Li2Zn2AlSb (R3m)

Li2Zn2AlSb was modelled from Li2Zn2GaSb (R3m; itself made from Li2Si by substitution) by replacing Ga by Al.

VASP relaxed the cell in LDA, with PBE PAW potentials (Li_sv, Al, Zn, Sb), a 520 eV cutoff, Gaussian smearing of 0.1 eV. A copy was also relaxed with the machine-learned potential MACE-MPA-0.

Computing times, on virtual CPUs of a shared server
Method | k-points | One run
LDA (VASP) | 10×10×10 | 2.5 min on 1 CPU
MACE-MPA-0 | n/a | under 1 s on 1 CPU
One run is the wall time to compute the 6-atom cell from scratch, at fixed geometry with those k-points, plus any analysis of its bands, orbitals and charges, which differs between methods.

A machine-learned potential finds that this structure, once disturbed, distorts and gains at least 19 meV per atom. The density of states is a broadened average over interpolated bands, and can be 20% or more from the value at the Fermi level itself. The k-mesh alone can make changes of about 3% in the density of states, so its trend here is hardly resolved.

Property | Method and value
Formation energy (eV/atom) | LDA gives −0.216, MACE-MPA-0 gives −0.221
Volume per atom (Å³) | LDA gives 17.59, MACE-MPA-0 gives 19.24
Density of states at E_F (states/eV per atom) | LDA gives 0.27

It has no band gap in LDA.

At 0 K, MACE-MPA-0 finds it unstable, with imaginary vibration at the zone centre (down to 37i cm⁻¹).

The crystal is trigonal (R3m). Its primitive cell in extended XYZ format, in Å:
6
Lattice="-4.3506 0 0 2.1753 -3.7678 0 2.1753 1.2559 6.4392" pbc="T T T"
Li -2.175 -1.256 0.692
Li 0 -2.512 2.565
Zn 2.175 -1.256 4.66
Zn 0 0 4.366
Al 0 -2.512 5.395
Sb 0 0 1.64